Hexagonal Zr3CoRuSn3 from first principles

Zr3CoRuSn3 was built from Zr3Co2In3 (P-62m) by replacing In by Sn, then replacing 50% of the Co by Ru in an ordered pattern.

How was it computed?
The geometry is from r2SCAN (VASP, 450 eV cutoff) under symmetry constraints. Values from PBEsol (VASP) and the machine-learned potential PET-OMat-S follow a separate relaxation.

Computing times, on virtual CPUs of a shared Intel Xeon server
Method | k-points | One run
r2SCAN (VASP) | 5×5×5 | not given
r2SCAN (GPAW) | 5×5×5 | 6.8 min on 8 CPUs
PBEsol (VASP) | 5×5×5 | not given
TM (VASP) | 5×5×5 | not given
PET-OMat-S | n/a | under 1 s on 1 CPU
One run is the wall time to compute the 16-atom cell from scratch, at fixed geometry with those k-points, plus any analysis of its bands, orbitals and charges, which differs between methods.

The properties listed below are for a state with no moment on Co. The density of states is a broadened average over interpolated bands, and can be 20% or more from the value at the Fermi level itself.

Where are the atoms?
{"space_group": "P-62c (No. 190)", "abc_angstrom": [7.368, 7.368, 6.666], "angles": [90, 90, 120], "sites": [["Ru", "2d", 0.6667, 0.3333, 0.25], ["Co", "2c", 0.3333, 0.6667, 0.25], ["Zr", "6g", 0, 0.5956, 0], ["Sn", "6h", 0.0061, 0.2553, 0.25]]}

What does the calculation predict?
Formation energy (eV/atom): r2SCAN gives −0.458, PBEsol gives −0.515, PET-OMat-S gives −0.475
Volume per atom (Å³): r2SCAN gives 19.59, PBEsol gives 19.10, PET-OMat-S gives 19.87
Bulk modulus (GPa): PET-OMat-S gives 114
Density of states within 0.4 eV of E_F (states/eV per atom): r2SCAN gives 0.54, PBEsol gives 0.57

It has no band gap in r2SCAN, and the states at the Fermi level are mainly Co d and Zr d.

What is known of its stability?
At 0 K, PET-OMat-S finds no imaginary vibration in a supercell of 32 atoms. Its r2SCAN energy of mixing from Zr3Co2Sn3 and Zr3Ru2Sn3 in the P-62m structure is +7 meV/atom.